Relaxed structures: Bi4Ge3O12

In Bi4Ge3O12, one Bi atom in 8 was replaced by Si, Ti or As. All runs used one cell of 38 atoms, in which the atoms and the lattice relaxed.

Bi4Ge3O12 (I-43d), relaxed in HSE06:
{"group": "I-43d", "cell": {"a": 10.602}, "sites": [["Bi", "16c", 0.0897, 0.4103, 0.5897], ["Ge", "12b", 0, 0.25, 0.875], ["O", "48e", 0.0381, 0.3775, 0.1813]]}

Bi4Ge3O12 (I-43d), relaxed in PBEsol:
{"group": "I-43d", "cell": {"a": 10.5}, "sites": [["Bi", "16c", 0.0852, 0.4148, 0.5852], ["Ge", "12b", 0, 0.25, 0.875], ["O", "48e", 0.0399, 0.3746, 0.1775]]}

Bi4Ge3O12 (I-43d), relaxed in r2SCAN+D3(BJ)-ATM:
{"group": "I-43d", "cell": {"a": 10.496}, "sites": [["Bi", "16c", 0.0854, 0.4146, 0.5854], ["Ge", "12b", 0, 0.25, 0.875], ["O", "48e", 0.0383, 0.3758, 0.1798]]}

Si substituting for Bi in Bi4Ge3O12 (I-43d), 1 in 8, spin-polarized, relaxed in HSE06:
{"group": "R3", "cell": {"a": 14.95, "c": 9.267}, "sites": [["Bi", "3a", 0, 0, 0.1869], ["Bi", "9b", 0.0465, 0.2769, 0.7638], ["Bi", "9b", 0.0478, 0.7723, 0.2657], ["Ge", "9b", 0.1683, 0.7108, 0.5818], ["Ge", "9b", 0.1694, 0.4593, 0.086], ["O", "9b", 0.0241, 0.9122, 0.8263], ["O", "9b", 0.0356, 0.1301, 0.3215], ["O", "9b", 0.0473, 0.6667, 0.5043], ["O", "9b", 0.0486, 0.3678, 0.0149], ["O", "9b", 0.1556, 0.3971, 0.5612], ["O", "9b", 0.1563, 0.7523, 0.0593], ["O", "9b", 0.1701, 0.4792, 0.2702], ["O", "9b", 0.1716, 0.6824, 0.7638], ["Si", "3a", 0, 0, 0.7572]]}

Si substituting for Bi in Bi4Ge3O12 (I-43d), 1 in 8, spin-polarized, relaxed in PBEsol:
{"group": "R3", "cell": {"a": 14.792, "c": 9.148}, "sites": [["Bi", "3a", 0, 0, 0.1772], ["Bi", "9b", 0.052, 0.2787, 0.7694], ["Bi", "9b", 0.0543, 0.6116, 0.9354], ["Ge", "9b", 0.1668, 0.7094, 0.5802], ["Ge", "9b", 0.1699, 0.46, 0.0885], ["O", "9b", 0.0034, 0.7148, 0.8299], ["O", "9b", 0.028, 0.914, 0.8222], ["O", "9b", 0.0393, 0.1322, 0.3213], ["O", "9b", 0.0477, 0.3658, 0.0141], ["O", "9b", 0.154, 0.7524, 0.0611], ["O", "9b", 0.1542, 0.3925, 0.5624], ["O", "9b", 0.1735, 0.6805, 0.7648], ["O", "9b", 0.1755, 0.4823, 0.2765], ["Si", "3a", 0, 0, 0.7458]]}

Si substituting for Bi in Bi4Ge3O12 (I-43d), 1 in 8, spin-polarized, relaxed in r2SCAN:
{"group": "R3", "cell": {"a": 14.855, "c": 9.196}, "sites": [["Bi", "3a", 0, 0, 0.1799], ["Bi", "9b", 0.0506, 0.2785, 0.7673], ["Bi", "9b", 0.0528, 0.775, 0.2679], ["Ge", "9b", 0.1674, 0.7099, 0.5808], ["Ge", "9b", 0.1698, 0.4598, 0.0874], ["O", "9b", 0.0016, 0.714, 0.8344], ["O", "9b", 0.0254, 0.9128, 0.8232], ["O", "9b", 0.0369, 0.131, 0.3205], ["O", "9b", 0.0481, 0.3665, 0.016], ["O", "9b", 0.1553, 0.3957, 0.5619], ["O", "9b", 0.1555, 0.7517, 0.0601], ["O", "9b", 0.1717, 0.6805, 0.7638], ["O", "9b", 0.172, 0.4809, 0.2732], ["Si", "3a", 0, 0, 0.7507]]}

Si substituting for Bi in Bi4Ge3O12 (I-43d), 1 in 8, spin-polarized, relaxed in r2SCAN+D3(BJ)-ATM:
{"group": "R3", "cell": {"a": 14.786, "c": 9.146}, "sites": [["Bi", "3a", 0, 0, 0.6774], ["Bi", "9b", 0.052, 0.279, 0.2689], ["Bi", "9b", 0.0545, 0.7761, 0.7687], ["Ge", "9b", 0.167, 0.7095, 0.0802], ["Ge", "9b", 0.17, 0.4601, 0.5881], ["O", "9b", 0.0024, 0.714, 0.3332], ["O", "9b", 0.0259, 0.9129, 0.3216], ["O", "9b", 0.0375, 0.131, 0.8205], ["O", "9b", 0.0478, 0.3663, 0.5166], ["O", "9b", 0.1551, 0.395, 0.0622], ["O", "9b", 0.1552, 0.7515, 0.56], ["O", "9b", 0.1717, 0.6796, 0.2637], ["O", "9b", 0.1728, 0.4816, 0.7747], ["Si", "3a", 0, 0, 0.2474]]}

Ti substituting for Bi in Bi4Ge3O12 (I-43d), 1 in 8, spin-polarized, relaxed in HSE06:
{"group": "R3", "cell": {"a": 14.846, "c": 9.182}, "sites": [["Bi", "3a", 0, 0, 0.1724], ["Bi", "9b", 0.0468, 0.271, 0.7706], ["Bi", "9b", 0.0498, 0.7763, 0.2745], ["Ge", "9b", 0.1649, 0.7079, 0.583], ["Ge", "9b", 0.1696, 0.4635, 0.0861], ["O", "9b", 0.0286, 0.9048, 0.8155], ["O", "9b", 0.0368, 0.1277, 0.3171], ["O", "9b", 0.043, 0.6719, 0.5107], ["O", "9b", 0.0453, 0.3742, 0.0187], ["O", "9b", 0.1571, 0.3988, 0.5637], ["O", "9b", 0.1593, 0.7568, 0.061], ["O", "9b", 0.1653, 0.0143, 0.6033], ["O", "9b", 0.1715, 0.6811, 0.7664], ["Ti", "3a", 0, 0, 0.7156]]}

Ti substituting for Bi in Bi4Ge3O12 (I-43d), 1 in 8, spin-polarized, relaxed in PBEsol:
{"group": "R3", "cell": {"a": 14.698, "c": 9.104}, "sites": [["Bi", "3a", 0, 0, 0.6634], ["Bi", "9b", 0.0522, 0.2743, 0.2738], ["Bi", "9b", 0.056, 0.779, 0.7768], ["Ge", "9b", 0.164, 0.7079, 0.0831], ["Ge", "9b", 0.1707, 0.4644, 0.5878], ["O", "9b", 0.0307, 0.9072, 0.3167], ["O", "9b", 0.0398, 0.1293, 0.8156], ["O", "9b", 0.0412, 0.6675, 0.0031], ["O", "9b", 0.0453, 0.3727, 0.5152], ["O", "9b", 0.1546, 0.3929, 0.0631], ["O", "9b", 0.1565, 0.7568, 0.5641], ["O", "9b", 0.1615, 0.0145, 0.1069], ["O", "9b", 0.1742, 0.683, 0.2691], ["Ti", "3a", 0, 0, 0.2109]]}

Ti substituting for Bi in Bi4Ge3O12 (I-43d), 1 in 8, spin-polarized, relaxed in r2SCAN:
{"group": "R3", "cell": {"a": 14.755, "c": 9.138}, "sites": [["Bi", "3a", 0, 0, 0.1657], ["Bi", "9b", 0.0509, 0.2733, 0.7726], ["Bi", "9b", 0.0542, 0.7783, 0.2763], ["Ge", "9b", 0.1645, 0.708, 0.5833], ["Ge", "9b", 0.1703, 0.4641, 0.0867], ["O", "9b", 0.0293, 0.9056, 0.816], ["O", "9b", 0.0376, 0.1282, 0.3151], ["O", "9b", 0.0421, 0.6705, 0.5084], ["O", "9b", 0.0453, 0.3732, 0.0181], ["O", "9b", 0.1559, 0.3968, 0.5633], ["O", "9b", 0.1581, 0.7561, 0.0623], ["O", "9b", 0.1628, 0.0135, 0.6045], ["O", "9b", 0.1721, 0.6818, 0.7678], ["Ti", "3a", 0, 0, 0.7109]]}

Ti substituting for Bi in Bi4Ge3O12 (I-43d), 1 in 8, spin-polarized, relaxed in r2SCAN+D3(BJ)-ATM:
{"group": "R3", "cell": {"a": 14.682, "c": 9.101}, "sites": [["Bi", "3a", 0, 0, 0.1629], ["Bi", "9b", 0.0524, 0.2738, 0.7734], ["Bi", "9b", 0.0557, 0.7789, 0.277], ["Ge", "9b", 0.1645, 0.7079, 0.5834], ["Ge", "9b", 0.1705, 0.4644, 0.0867], ["O", "9b", 0.0303, 0.9065, 0.817], ["O", "9b", 0.0379, 0.1282, 0.3143], ["O", "9b", 0.0417, 0.67, 0.5078], ["O", "9b", 0.0451, 0.3729, 0.0177], ["O", "9b", 0.1555, 0.3961, 0.5626], ["O", "9b", 0.1575, 0.756, 0.0627], ["O", "9b", 0.1613, 0.0131, 0.6048], ["O", "9b", 0.1725, 0.6827, 0.7688], ["Ti", "3a", 0, 0, 0.7082]]}

As substituting for Bi in Bi4Ge3O12 (I-43d), 1 in 8, relaxed in HSE06:
{"group": "R3", "cell": {"a": 14.941, "c": 9.247}, "sites": [["As", "3a", 0, 0, 0.725], ["Bi", "3a", 0, 0, 0.1843], ["Bi", "9b", 0.0472, 0.7722, 0.267], ["Bi", "9b", 0.0474, 0.2769, 0.7664], ["Ge", "9b", 0.1688, 0.4593, 0.0862], ["Ge", "9b", 0.1693, 0.7103, 0.5819], ["O", "9b", 0.0283, 0.9143, 0.8288], ["O", "9b", 0.0356, 0.1299, 0.3212], ["O", "9b", 0.0476, 0.6671, 0.5057], ["O", "9b", 0.0479, 0.3677, 0.0155], ["O", "9b", 0.156, 0.3981, 0.5603], ["O", "9b", 0.1567, 0.7529, 0.0614], ["O", "9b", 0.1702, 0.4816, 0.2705], ["O", "9b", 0.1724, 0.6838, 0.7653]]}

As substituting for Bi in Bi4Ge3O12 (I-43d), 1 in 8, relaxed in PBEsol:
{"group": "R3", "cell": {"a": 14.789, "c": 9.133}, "sites": [["As", "3a", 0, 0, 0.7153], ["Bi", "3a", 0, 0, 0.1746], ["Bi", "9b", 0.053, 0.2789, 0.7712], ["Bi", "9b", 0.0543, 0.7758, 0.2702], ["Ge", "9b", 0.1679, 0.7094, 0.5806], ["Ge", "9b", 0.1692, 0.4598, 0.0878], ["O", "9b", 0.0022, 0.7142, 0.8318], ["O", "9b", 0.0324, 0.9163, 0.827], ["O", "9b", 0.0392, 0.1315, 0.3217], ["O", "9b", 0.047, 0.3663, 0.0133], ["O", "9b", 0.1542, 0.3933, 0.561], ["O", "9b", 0.1543, 0.7535, 0.0625], ["O", "9b", 0.1747, 0.6834, 0.7669], ["O", "9b", 0.1754, 0.484, 0.276]]}

As substituting for Bi in Bi4Ge3O12 (I-43d), 1 in 8, relaxed in r2SCAN:
{"group": "R3", "cell": {"a": 14.852, "c": 9.179}, "sites": [["As", "3a", 0, 0, 0.7192], ["Bi", "3a", 0, 0, 0.1779], ["Bi", "9b", 0.0514, 0.2787, 0.7695], ["Bi", "9b", 0.0522, 0.7748, 0.2691], ["Ge", "9b", 0.1685, 0.7097, 0.581], ["Ge", "9b", 0.1691, 0.4596, 0.0871], ["O", "9b", 0.0007, 0.7136, 0.8362], ["O", "9b", 0.0298, 0.915, 0.8267], ["O", "9b", 0.0368, 0.1305, 0.321], ["O", "9b", 0.0475, 0.3666, 0.0159], ["O", "9b", 0.1555, 0.3966, 0.561], ["O", "9b", 0.1557, 0.7524, 0.0615], ["O", "9b", 0.1718, 0.482, 0.2733], ["O", "9b", 0.1726, 0.6823, 0.7655]]}

As substituting for Bi in Bi4Ge3O12 (I-43d), 1 in 8, relaxed in r2SCAN+D3(BJ)-ATM:
{"group": "R3", "cell": {"a": 14.784, "c": 9.132}, "sites": [["As", "3a", 0, 0, 0.7164], ["Bi", "3a", 0, 0, 0.1754], ["Bi", "9b", 0.0528, 0.2792, 0.7709], ["Bi", "9b", 0.0539, 0.7757, 0.2699], ["Ge", "9b", 0.1681, 0.7094, 0.5805], ["Ge", "9b", 0.1693, 0.4598, 0.0877], ["O", "9b", 0.0014, 0.7136, 0.8349], ["O", "9b", 0.0303, 0.9152, 0.8255], ["O", "9b", 0.0374, 0.1306, 0.3209], ["O", "9b", 0.0472, 0.3662, 0.0163], ["O", "9b", 0.1552, 0.3959, 0.5612], ["O", "9b", 0.1553, 0.7522, 0.0615], ["O", "9b", 0.1725, 0.4825, 0.2746], ["O", "9b", 0.1726, 0.6817, 0.7655]]}
